Crystal record: Co5Zn3Ge2 (Cmcm)

The starting structure is that of Ni5Ga3Ge2 (Cmcm), with Ni replaced by Co, and Ga replaced by Zn.

Method
VASP relaxed the atoms and the lattice in PBE, with PBE PAW potentials (Co, Zn, Ge_d), a 520 eV cutoff, Gaussian smearing of 0.1 eV and 7×7×3 k-points along the computed cell's own vectors. The spins are collinear and spin–orbit coupling is left out, so no moment has an orbital part. An atom's moment is the part within a sphere round it, so the atoms' moments needn't add up to the cell's. In a test, such moments on V to Ni lay typically 0.2 to 0.4 μB from measured ordered moments. In a test, a search of spin orders like the one below ended with antiparallel spins for three in four known antiferromagnets, and with parallel ones for seven in eight ferromagnets.

Computing times, on virtual CPUs of a shared server
Method | k-points | Work | Runs | Total CPU time
PBE (VASP) | 7×7×3 | 1 cell of 20 atoms, relaxed | 5 | 8.1 h
A total includes any relaxation, mostly from another method's geometry, and further runs for band edges, spin states, other properties or references, whose cells and meshes can differ.

The PBE formation energy is against the pure elements, each relaxed by the same method, and has no fitted corrections. In a test on known compounds, such values lay typically 0.05 eV per atom from measured enthalpies, and over 0.18 in one case of ten. It doesn't show whether the crystal is stable against other compounds.

Structure
The crystal is orthorhombic, Cmcm (No. 63), with a = 3.888 Å, b = 11.858 Å, c = 11.424 Å. These and the sites are of the conventional cell, and the computed one has 20 atoms.

Element | Site | Position | Spin moment in PBE (μB)
Co | 8f | 0, 0.3450, 0.1396 | 0.94
Co | 8f | 0, 0.0287, 0.6372 | 1.01
Co | 4c | 0, 0.1593, 1/4 | 0.66
Zn | 8f | 0, 0.1678, 0.0261 | −0.03
Zn | 4b | 0, 1/2, 0 | −0.02
Ge | 4c | 0, 0.2179, 3/4 | −0.04
Ge | 4c | 0, 0.5368, 1/4 | −0.03

Results
Property | Method and value
Net spin moment of the 20-atom cell | PBE gives 8.57 μB
Formation energy | PBE gives −0.045 eV/atom
Volume | PBE gives 13.17 Å³ per atom

In PBE the state given has parallel spins, and no gap or one of under 0.1 eV. Its spins started with sizes of 2.5 μB on Co. The crystal was first relaxed from a start with parallel spins, and two other patterns of signs were then tried at that geometry. The first state is the one given. The nearest other had antiparallel spins that cancel, and lay 8 meV per atom of Co above it. So small a difference leaves the true order open. The relaxation kept the symmetry of the atoms and their starting spins. Any distortions of under 0.02 Å were then averaged out.